Relaxed structures: K2SeBr6

In K2SeBr6, a fraction x of the K atoms was replaced by Rb. Every composition used one cell of 18 atoms with 4 of these sites, and the atoms and the lattice relaxed.

K2SeBr6 (I4/mmm), relaxed in PBE (VASP):
{"group": "I4/mmm", "cell": {"a": 7.565, "c": 10.676}, "sites": [["Br", "4e", 0, 0, 0.2435], ["Br", "8h", 0.243, 0.243, 0], ["K", "4d", 0, 0.5, 0.25], ["Se", "2a", 0, 0, 0]]}

K2SeBr6 (I4/mmm), relaxed in r2SCAN+rVV10 (VASP):
{"group": "I4/mmm", "cell": {"a": 7.328, "c": 10.342}, "sites": [["Br", "4e", 0, 0, 0.2486], ["Br", "8h", 0.2481, 0.2481, 0], ["K", "4d", 0, 0.5, 0.25], ["Se", "2a", 0, 0, 0]]}

KRbSeBr6 (I-4m2), relaxed in PBE (VASP):
{"group": "I-4m2", "cell": {"a": 7.624, "c": 10.759}, "sites": [["Br", "4e", 0, 0, 0.242], ["Br", "8g", 0.2414, 0.2414, 0], ["K", "2d", 0, 0.5, 0.75], ["Rb", "2c", 0, 0.5, 0.25], ["Se", "2a", 0, 0, 0]]}

KRbSeBr6 (I-4m2), relaxed in r2SCAN+rVV10 (VASP):
{"group": "I-4m2", "cell": {"a": 7.369, "c": 10.403}, "sites": [["Br", "4e", 0, 0, 0.2476], ["Br", "8g", 0.2472, 0.2472, 0], ["K", "2d", 0, 0.5, 0.75], ["Rb", "2c", 0, 0.5, 0.25], ["Se", "2a", 0, 0, 0]]}

Rb2SeBr6 (I4/mmm), relaxed in PBE (VASP):
{"group": "I4/mmm", "cell": {"a": 7.681, "c": 10.842}, "sites": [["Br", "4e", 0, 0, 0.2404], ["Br", "8h", 0.2399, 0.2399, 0], ["Rb", "4d", 0, 0.5, 0.25], ["Se", "2a", 0, 0, 0]]}

Rb2SeBr6 (I4/mmm), relaxed in r2SCAN+rVV10 (VASP):
{"group": "I4/mmm", "cell": {"a": 7.408, "c": 10.463}, "sites": [["Br", "4e", 0, 0, 0.2466], ["Br", "8h", 0.2463, 0.2463, 0], ["Rb", "4d", 0, 0.5, 0.25], ["Se", "2a", 0, 0, 0]]}
